Relaxed structures: Sr2AgO4

Films of Sr2AgO4 with (001) faces were cut to different thicknesses. Each has the bulk's composition, and bare surfaces. Indices refer to the conventional cell of the ordered crystal (I4/mmm). The in-plane lattice was held at the bulk's, and all atoms relaxed.

The (001) surface of Sr2AgO4 (I4/mmm), 6.2 Å film, relaxed in PBE (VASP):
7
Lattice="4.0974 0 0 0 4.0974 0 0 0 17.1034" pbc="T T F"
O 2.049 2.049 6.485
Sr 0 0 6.818
O 2.049 0 8.552
O 0 2.049 8.552
Ag 2.049 2.049 8.552
Sr 0 0 10.286
O 2.049 2.049 10.618

The (001) surface of Sr2AgO4 (I4/mmm), 12.5 Å film, relaxed in PBE (VASP):
14
Lattice="4.0974 0 0 0 4.0974 0 0 0 23.3369" pbc="T T F"
O 2.049 2.049 6.481
Sr 0 0 6.825
O 2.049 0 8.498
O 0 2.049 8.498
Ag 2.049 2.049 8.531
Sr 0 0 10.321
O 2.049 2.049 10.604
O 0 0 12.733
Sr 2.049 2.049 13.016
Ag 0 0 14.806
O 2.049 0 14.839
O 0 2.049 14.839
Sr 2.049 2.049 16.512
O 0 0 16.856

The (001) surface of Sr2AgO4 (I4/mmm), 18.7 Å film, relaxed in PBE (VASP):
21
Lattice="4.0974 0 0 0 4.0974 0 0 0 29.5705" pbc="T T F"
O 2.049 2.049 6.477
Sr 0 0 6.821
O 2.049 0 8.494
O 0 2.049 8.494
Ag 2.049 2.049 8.528
Sr 0 0 10.318
O 2.049 2.049 10.598
O 0 0 12.729
Sr 2.049 2.049 13.028
Ag 0 0 14.785
O 2.049 0 14.785
O 0 2.049 14.785
Sr 2.049 2.049 16.543
O 0 0 16.841
O 2.049 2.049 18.972
Sr 0 0 19.252
Ag 2.049 2.049 21.042
O 2.049 0 21.076
O 0 2.049 21.076
Sr 0 0 22.75
O 2.049 2.049 23.093
